Crystal record: Tb3Mn4Ge2Si2 (Immm)

The starting structure is that of La3Ni4Si4 (Immm), with La replaced by Tb, Ni replaced by Mn, and the Si on one of its sites replaced by Ge.

VASP relaxed the atoms and the lattice in PBE, with PBE PAW potentials (Si, Mn_pv, Ge_d, Tb_3), a 520 eV cutoff, Gaussian smearing of 0.1 eV and 7×7×7 k-points along the computed cell's own vectors. The spins are collinear and spin–orbit coupling is left out, so no moment has an orbital part. An atom's moment is the part within a sphere round it, so the atoms' moments needn't add up to the cell's. In a test, such moments on V to Ni lay typically 0.2 to 0.4 μB from measured ordered moments. In a test, a search of spin orders like the one below ended with antiparallel spins for three in four known antiferromagnets, and with parallel ones for seven in eight ferromagnets.

Computing times, on virtual CPUs of a shared server
Method | k-points | Work | Runs | Total CPU time
PBE (VASP) | 7×7×7 | 1 cell of 11 atoms, relaxed | 8 | 6.7 h
A total includes any relaxation, mostly from another method's geometry, and further runs for band edges, spin states, other properties or references, whose cells and meshes can differ.

The 4f electrons of Tb are frozen in the core, as in Tb³⁺, so no computed moment includes theirs. By Hund's rules the free ion has 9 μB, from spin and orbit together, and a crystal's field can lower that. The PBE formation energy is against the pure elements, each relaxed by the same method, and has no fitted corrections. In a test on known compounds, such values lay typically 0.05 eV per atom from measured enthalpies, and over 0.18 in one case of ten. It doesn't show whether the crystal is stable against other compounds.

The crystal is orthorhombic, Immm (No. 71), with a = 3.870 Å, b = 4.069 Å, c = 25.733 Å. These and the sites are of the conventional cell, and the computed one has 11 atoms.

Element | Site | Position | Spin moment in PBE, without the 4f electrons of Tb (μB)
Si | 4i | 0, 0, 0.4528 | −0.04
Mn | 4i | 0, 0, 0.2510 | 2.56
Mn | 4j | 1/2, 0, 0.0947 | 2.99
Ge | 4j | 1/2, 0, 0.1912 | −0.10
Tb | 4j | 0, 1/2, 0.1429 | −0.12
Tb | 2a | 0, 0, 0 | −0.04

Property | Method and value
Net spin moment of the 11-atom cell, without the 4f electrons of Tb | PBE gives 10.88 μB
Formation energy | PBE gives −0.415 eV/atom
Volume | PBE gives 18.42 Å³ per atom

In PBE the state given has parallel spins, and no gap or one of under 0.1 eV. Its spins started with sizes of 4 μB on Mn. The crystal was first relaxed from a start with parallel spins, and two other patterns of signs were then tried at that geometry. The first state is the one given. The nearest other had antiparallel spins that cancel, and lay 2 meV per atom of Mn above it. So small a difference leaves the true order open. The relaxation kept the symmetry of the atoms and their starting spins. Any distortions of under 0.02 Å were then averaged out.